Relaxed structures: In2Ge2O7

Biaxial strain was applied to In2Ge2O7 in the (010) plane. Positive strain is tensile. The atoms and the rest of the lattice relaxed, so that the only stress is the imposed one.

In2Ge2O7 (C2/m), +1.2% biaxial strain in the (010) plane, relaxed in PBE (VASP):
{"group": "C2/m", "cell": {"a": 6.846, "b": 8.841, "c": 5.069, "beta": 102.51}, "sites": [["Ge", "4i", 0.2323, 0, 0.409], ["In", "4g", 0, 0.3068, 0], ["O", "2c", 0, 0, 0.5], ["O", "4i", 0.0923, 0.5, 0.2745], ["O", "8j", 0.24, 0.166, 0.2119]]}

In2Ge2O7 (C2/m), +2.4% biaxial strain in the (010) plane, relaxed in PBE (VASP):
{"group": "C2/m", "cell": {"a": 6.927, "b": 8.718, "c": 5.129, "beta": 102.51}, "sites": [["Ge", "4i", 0.2312, 0, 0.4123], ["In", "4g", 0, 0.3058, 0], ["O", "2c", 0, 0, 0.5], ["O", "4i", 0.0942, 0.5, 0.2749], ["O", "8j", 0.2403, 0.1667, 0.2131]]}

In2Ge2O7 (C2/m), +3.6% biaxial strain in the (010) plane, relaxed in PBE (VASP):
{"group": "C2/m", "cell": {"a": 7.008, "b": 8.601, "c": 5.189, "beta": 102.51}, "sites": [["Ge", "4i", 0.2302, 0, 0.4155], ["In", "4g", 0, 0.3046, 0], ["O", "2c", 0, 0, 0.5], ["O", "4i", 0.0958, 0.5, 0.2752], ["O", "8j", 0.2403, 0.1674, 0.2144]]}

In2Ge2O7 (C2/m), +3.6% biaxial strain in the (010) plane, other dimensions held, relaxed in PBE (VASP):
{"group": "C2/m", "cell": {"a": 7.008, "b": 8.972, "c": 5.189, "beta": 102.51}, "sites": [["Ge", "4i", 0.2283, 0, 0.4083], ["In", "4g", 0, 0.3087, 0], ["O", "2c", 0, 0, 0.5], ["O", "4i", 0.0968, 0.5, 0.2781], ["O", "8j", 0.2368, 0.1632, 0.2082]]}
